Relaxed structures: In2Ga5P2As5

One point defect at a time was put into In2Ga5P2As5: Ga vacancy (site 5 of 5); In-on-As antisite (site 1 of 5); In vacancy (next to 1 As and 3 P). The perfect cell has 42 atoms. Its lattice was held, and the atoms relaxed.

In2Ga5P2As5 (Cm), relaxed in r2SCAN:
{"group": "Cm", "cell": {"a": 13.436, "b": 4.046, "c": 12.178, "beta": 95.93}, "sites": [["As", "2a", 0.0274, 0.5, 0.8996], ["As", "2a", 0.1095, 0, 0.1831], ["As", "2a", 0.2536, 0, 0.7326], ["As", "2a", 0.3241, 0.5, 0.0456], ["As", "2a", 0.471, 0.5, 0.6136], ["Ga", "2a", 0.0692, 0.5, 0.2868], ["Ga", "2a", 0.1419, 0, 0.5606], ["Ga", "2a", 0.2881, 0, 0.1491], ["Ga", "2a", 0.4328, 0, 0.7161], ["Ga", "2a", 0.4995, 0.5, 0.0077], ["In", "2a", 0.214, 0.5, 0.8547], ["In", "2a", 0.3539, 0.5, 0.4262], ["P", "2a", 0.1685, 0.5, 0.46], ["P", "2a", 0.3964, 0, 0.3143]]}

In2Ga5P2As5 (Cm), relaxed in PBEsol:
{"group": "Cm", "cell": {"a": 13.4, "b": 4.038, "c": 12.145, "beta": 95.91}, "sites": [["As", "2a", 0.0275, 0.5, 0.8996], ["As", "2a", 0.1095, 0, 0.1834], ["As", "2a", 0.2536, 0, 0.7326], ["As", "2a", 0.324, 0.5, 0.0456], ["As", "2a", 0.471, 0.5, 0.6132], ["Ga", "2a", 0.069, 0.5, 0.287], ["Ga", "2a", 0.1421, 0, 0.5601], ["Ga", "2a", 0.288, 0, 0.1493], ["Ga", "2a", 0.4329, 0, 0.716], ["Ga", "2a", 0.4997, 0.5, 0.0078], ["In", "2a", 0.214, 0.5, 0.8547], ["In", "2a", 0.3537, 0.5, 0.4261], ["P", "2a", 0.1687, 0.5, 0.4599], ["P", "2a", 0.3963, 0, 0.3146]]}

A neutral Ga vacancy (site 5 of 5) in In2Ga5P2As5 (Cm), 42-atom cell, relaxed in r2SCAN:
41
Lattice="6.7178 -6.0695 -0.0102 6.7178 6.0695 -0.0102 -1.2397 0 12.1148" pbc="T T T"
Ga 6.747 -1.967 0.035
Ga 6.747 1.967 0.035
Ga -0.008 0 0.073
As 4.32 -2.024 0.517
As 11.013 0 0.537
As 4.32 2.024 0.517
Ga 10.4 -2.035 1.788
Ga 3.709 0 1.794
Ga 10.4 2.035 1.788
As 7.959 -2.019 2.203
As 1.251 0 2.212
As 7.959 2.019 2.203
Ga 7.284 -4.05 3.47
Ga 7.275 0 3.478
Ga 7.284 4.05 3.47
P 4.928 -4.041 3.808
P 4.915 0 3.824
P 4.928 4.041 3.808
In 4.234 -2.029 5.229
In 10.934 0 5.158
In 4.234 2.029 5.229
P 8.389 -4.037 5.574
P 8.389 0 5.582
P 8.389 4.037 5.574
Ga 7.848 -2.01 6.814
Ga 1.267 0 6.843
Ga 7.848 2.01 6.814
As 12.301 0 7.423
As 5.474 -1.897 7.543
As 5.474 1.897 7.543
Ga 4.932 -4.012 8.648
Ga 4.932 4.012 8.648
As 2.844 0 8.745
As 9.205 -2 8.872
As 9.205 2 8.872
In 1.877 -1.933 10.278
In 1.877 1.933 10.278
In 8.415 0 10.38
As 5.831 0 10.71
As 6.003 -4.052 10.871
As 6.003 4.052 10.871

A neutral Ga vacancy (site 5 of 5) in In2Ga5P2As5 (Cm), 42-atom cell, relaxed in PBEsol:
41
Lattice="6.7002 -6.0569 -0.0092 6.7002 6.0569 -0.0092 -1.2347 0 12.0817" pbc="T T T"
Ga 6.744 -1.949 0.015
Ga 6.744 1.949 0.015
Ga -0.005 0 0.068
As 4.317 -2.02 0.507
As 10.983 0 0.538
As 4.317 2.02 0.507
Ga 10.371 -2.034 1.79
Ga 3.703 0 1.788
Ga 10.371 2.034 1.79
As 7.932 -2.012 2.193
As 1.248 0 2.206
As 7.932 2.012 2.193
Ga 7.262 -4.04 3.464
Ga 7.248 0 3.475
Ga 7.262 4.04 3.464
P 4.911 -4.027 3.81
P 4.891 0 3.826
P 4.911 4.027 3.81
In 4.219 -2.026 5.235
In 10.908 0 5.153
In 4.219 2.026 5.235
P 8.36 -4.021 5.569
P 8.367 0 5.572
P 8.36 4.021 5.569
Ga 7.808 -1.999 6.803
Ga 1.293 0 6.838
Ga 7.808 1.999 6.803
As 12.283 0 7.409
As 5.426 -1.813 7.566
As 5.426 1.813 7.566
Ga 4.927 -3.986 8.61
Ga 4.927 3.986 8.61
As 2.951 0 8.7
As 9.18 -1.993 8.849
As 9.18 1.993 8.849
In 1.884 -1.909 10.237
In 1.884 1.909 10.237
In 8.371 0 10.367
As 5.77 0 10.599
As 5.999 -4.044 10.832
As 5.999 4.044 10.832

A neutral In-on-As antisite (site 1 of 5) in In2Ga5P2As5 (Cm), 42-atom cell, relaxed in r2SCAN:
42
Lattice="6.7178 -6.0695 -0.0102 6.7178 6.0695 -0.0102 -1.2397 0 12.1148" pbc="T T T"
Ga 6.699 -1.995 0.13
Ga 13.393 0 0.094
Ga 6.699 1.995 0.13
As 4.287 -2.002 0.526
As 10.995 0 0.531
As 4.287 2.002 0.526
Ga 10.397 -2.037 1.759
Ga 3.679 0 1.803
Ga 10.397 2.037 1.759
As 7.971 -2.006 2.226
As 1.249 0 2.211
As 7.971 2.006 2.226
Ga 7.31 -4.045 3.448
Ga 7.31 4.045 3.448
Ga 7.278 0 3.484
P 4.956 -4.047 3.74
P 4.956 4.047 3.74
P 4.928 0 3.798
In 4.269 -2.054 5.136
In 10.931 0 5.068
In 4.269 2.054 5.136
P 1.745 -2.054 5.531
P 1.745 2.054 5.531
P 8.402 0 5.558
Ga 1.316 0 6.683
Ga 7.942 -2.027 6.772
Ga 7.942 2.027 6.772
As 5.569 -2.017 7.43
As 5.569 2.017 7.43
In 12.301 0 7.451
Ga 4.942 0 8.68
Ga 4.885 -3.951 8.764
As 2.509 0 8.831
Ga 4.885 3.951 8.764
As 9.181 -2.055 8.879
As 9.181 2.055 8.879
In 8.531 0 10.332
In 1.766 -1.984 10.351
In 1.766 1.984 10.351
As 5.973 0 10.902
As 5.94 -4.019 10.956
As 5.94 4.019 10.956

A neutral In-on-As antisite (site 1 of 5) in In2Ga5P2As5 (Cm), 42-atom cell, relaxed in PBEsol:
42
Lattice="6.7002 -6.0569 -0.0092 6.7002 6.0569 -0.0092 -1.2347 0 12.0817" pbc="T T T"
Ga 6.687 -1.991 0.135
Ga 13.359 0 0.095
Ga 6.687 1.991 0.135
As 4.275 -1.998 0.521
As 10.964 0 0.534
As 4.275 1.998 0.521
Ga 10.368 -2.034 1.76
Ga 3.664 0 1.795
Ga 10.368 2.034 1.76
As 7.947 -2.004 2.231
As 1.242 0 2.207
As 7.947 2.004 2.231
Ga 7.283 -4.04 3.445
Ga 7.283 4.04 3.445
Ga 7.248 0 3.476
P 4.936 -4.046 3.74
P 4.936 4.046 3.74
P 4.905 0 3.79
In 4.252 -2.05 5.118
In 10.89 0 5.072
In 4.252 2.05 5.118
P 1.738 -2.044 5.52
P 8.375 0 5.537
P 1.738 2.044 5.52
Ga 7.927 -2.022 6.745
Ga 1.316 0 6.679
Ga 7.927 2.022 6.745
As 5.558 -2.008 7.4
In 12.266 0 7.429
As 5.558 2.008 7.4
Ga 4.883 -3.936 8.732
Ga 4.944 0 8.662
Ga 4.883 3.936 8.732
As 9.164 -2.05 8.85
As 2.517 0 8.81
As 9.164 2.05 8.85
In 1.765 -1.979 10.32
In 8.519 0 10.303
In 1.765 1.979 10.32
As 5.929 -4.012 10.923
As 5.971 0 10.878
As 5.929 4.012 10.923

A neutral In vacancy (next to 1 As and 3 P) in In2Ga5P2As5 (Cm), 42-atom cell, relaxed in r2SCAN:
41
Lattice="6.7178 -6.0695 -0.0102 6.7178 6.0695 -0.0102 -1.2397 0 12.1148" pbc="T T T"
Ga 6.702 -2.031 0.087
Ga 13.421 0 0.081
Ga 6.702 2.031 0.087
As 11.005 0 0.537
As 4.302 -2.041 0.587
As 4.302 2.041 0.587
Ga 3.682 0 1.825
Ga 10.421 -1.985 1.892
Ga 10.421 1.985 1.892
As 7.951 -2.019 2.218
As 1.241 0 2.226
As 7.951 2.019 2.218
Ga 7.225 -4.058 3.49
Ga 7.288 0 3.525
Ga 7.225 4.058 3.49
P 4.92 0 3.824
P 4.909 -4.23 3.904
P 4.909 4.23 3.904
In 4.238 -2.111 5.133
In 4.238 2.111 5.133
P 8.517 0 5.523
P 1.7 -2.028 5.568
P 1.7 2.028 5.568
Ga 7.965 -1.974 6.722
Ga 7.965 1.974 6.722
Ga 1.157 0 6.774
As 12.187 0 7.185
As 5.576 -2.026 7.413
As 5.576 2.026 7.413
Ga 4.968 -4.118 8.59
Ga 4.924 0 8.641
Ga 4.968 4.118 8.59
As 9.237 -2.032 8.838
As 9.237 2.032 8.838
As 2.48 0 8.878
In 8.548 0 10.323
In 1.829 -2.04 10.37
In 1.829 2.04 10.37
As 5.969 -4.057 10.865
As 5.967 0 10.881
As 5.969 4.057 10.865

A neutral In vacancy (next to 1 As and 3 P) in In2Ga5P2As5 (Cm), 42-atom cell, relaxed in PBEsol:
41
Lattice="6.7002 -6.0569 -0.0092 6.7002 6.0569 -0.0092 -1.2347 0 12.0817" pbc="T T T"
Ga 6.686 -2.031 0.085
Ga 13.384 0 0.09
Ga 6.686 2.031 0.085
As 10.965 0 0.548
As 4.289 -2.048 0.601
As 4.289 2.048 0.601
Ga 3.673 0 1.828
Ga 10.394 -1.978 1.924
Ga 10.394 1.978 1.924
As 7.921 -2.022 2.224
As 1.233 0 2.233
As 7.921 2.022 2.224
Ga 7.181 -4.052 3.496
Ga 7.274 0 3.531
Ga 7.181 4.052 3.496
P 4.911 0 3.827
P 4.873 -4.3 3.955
P 4.873 4.3 3.955
In 4.232 -2.121 5.104
In 4.232 2.121 5.104
P 8.579 0 5.487
P 1.704 -2.023 5.553
P 1.704 2.023 5.553
Ga 7.957 -1.958 6.685
Ga 7.957 1.958 6.685
Ga 1.14 0 6.756
As 12.105 0 7.054
As 5.571 -2.024 7.38
As 5.571 2.024 7.38
Ga 4.973 -4.13 8.538
Ga 4.973 4.13 8.538
Ga 4.911 0 8.609
As 9.223 -2.03 8.807
As 9.223 2.03 8.807
As 2.468 0 8.854
In 8.532 0 10.292
In 1.829 -2.04 10.351
In 1.829 2.04 10.351
As 5.951 -4.055 10.824
As 5.954 0 10.848
As 5.951 4.055 10.824
